Crystal record: HfMn3Fe3Ge6 (P2)

The starting structure is that of HfFe6Ge6 (P6/mmm), with half of the Fe replaced by Mn in one ordered arrangement.

Method
We optimised the atoms and lattice with plane-wave PBEsol, keeping the symmetry. For comparison we relaxed it with the machine-learned potential PET-OMat-S.

Computing times, on virtual CPUs of a shared Intel Xeon (Granite Rapids) server
Method | k-points | One run
PBEsol | 7×4×7 | 2 min on 16 CPUs
PET-OMat-S | n/a | under 1 s on 1 CPU
One run is the wall time to compute the 13-atom cell from scratch, at fixed geometry with those k-points, plus any analysis of its bands, orbitals and charges, which differs between methods.

The formation energy's elemental references include antiferromagnetic fcc Mn. The spins were started parallel, and another order may lie lower. The k-mesh alone can make changes of about 3% in the density of states, so its trend here is hardly resolved.

Structure
data_HfMn3Fe3Ge6
_symmetry_space_group_name_H-M 'P2'
_symmetry_Int_Tables_number 3
_cell_length_a 4.967
_cell_length_b 7.979
_cell_length_c 4.985
_cell_angle_alpha 90
_cell_angle_beta 119.53
_cell_angle_gamma 90
loop_
_atom_site_label
_atom_site_fract_x
_atom_site_fract_y
_atom_site_fract_z
Mn1 0.5 0.7512 0
Mn2 0 0.2489 0.5
Mn3 0.5 0.248 0
Fe1 0 0.7513 0.5
Fe2 0.5 0.7504 0.5
Fe3 0.5 0.2492 0.5
Ge1 0 0.3411 0
Ge2 0.3324 0.9998 0.6638
Ge3 0.3319 0.4998 0.666
Ge4 0 0.6596 0
Hf1 0 0.0012 0

Properties
Property | PBEsol | PET-OMat-S
Formation energy (eV/atom) | −0.341 | −0.275
Spin moment per atom (μB) | 0.74 | n/a
Volume per atom (Å³) | 13.22 | 13.95
Bulk modulus (GPa) | n/a | 131

It has no band gap in PBEsol, and the states at the Fermi level are mainly Fe d and Mn d.

Stability
At 0 K, PET-OMat-S finds no imaginary vibration in a supercell of 52 atoms.